Relaxed structures: BiF3

In BiF3, every Bi atom was replaced by As or Sb. Each began in the structure of BiF3, and the atoms and the lattice relaxed within its symmetry.

BiF3 (Fm-3m), unstable to distortion according to a learned potential, relaxed in r2SCAN (VASP):
{"group": "Fm-3m", "cell": {"a": 5.709}, "sites": [["Bi", "4a", 0, 0, 0], ["F", "4b", 0, 0, 0.5], ["F", "8c", 0.25, 0.25, 0.25]]}

BiF3 (Fm-3m), unstable to distortion according to a learned potential, relaxed in PBEsol (GPAW):
{"group": "Fm-3m", "cell": {"a": 5.693}, "sites": [["Bi", "4a", 0, 0, 0], ["F", "4b", 0, 0, 0.5], ["F", "8c", 0.25, 0.25, 0.25]]}

BiF3 (Fm-3m), unstable to distortion according to a learned potential, relaxed in BLYP+D3 (SIESTA):
{"group": "Fm-3m", "cell": {"a": 5.878}, "sites": [["Bi", "4a", 0, 0, 0], ["F", "4b", 0, 0, 0.5], ["F", "8c", 0.25, 0.25, 0.25]]}

AsF3 (Fm-3m), unstable to distortion according to a learned potential, relaxed in r2SCAN (VASP):
{"group": "Fm-3m", "cell": {"a": 5.367}, "sites": [["As", "4a", 0, 0, 0], ["F", "4b", 0, 0, 0.5], ["F", "8c", 0.25, 0.25, 0.25]]}

AsF3 (Fm-3m), unstable to distortion according to a learned potential, relaxed in PBEsol (GPAW):
{"group": "Fm-3m", "cell": {"a": 5.356}, "sites": [["As", "4a", 0, 0, 0], ["F", "4b", 0, 0, 0.5], ["F", "8c", 0.25, 0.25, 0.25]]}

AsF3 (Fm-3m), unstable to distortion according to a learned potential, relaxed in BLYP+D3 (SIESTA):
{"group": "Fm-3m", "cell": {"a": 5.548}, "sites": [["As", "4a", 0, 0, 0], ["F", "4b", 0, 0, 0.5], ["F", "8c", 0.25, 0.25, 0.25]]}

SbF3 (Fm-3m), unstable to distortion according to a learned potential, relaxed in r2SCAN (VASP):
{"group": "Fm-3m", "cell": {"a": 5.603}, "sites": [["F", "4b", 0, 0, 0.5], ["F", "8c", 0.25, 0.25, 0.25], ["Sb", "4a", 0, 0, 0]]}

SbF3 (Fm-3m), unstable to distortion according to a learned potential, relaxed in PBEsol (GPAW):
{"group": "Fm-3m", "cell": {"a": 5.601}, "sites": [["F", "4b", 0, 0, 0.5], ["F", "8c", 0.25, 0.25, 0.25], ["Sb", "4a", 0, 0, 0]]}

SbF3 (Fm-3m), unstable to distortion according to a learned potential, relaxed in BLYP+D3 (SIESTA):
{"group": "Fm-3m", "cell": {"a": 5.792}, "sites": [["F", "4b", 0, 0, 0.5], ["F", "8c", 0.25, 0.25, 0.25], ["Sb", "4a", 0, 0, 0]]}
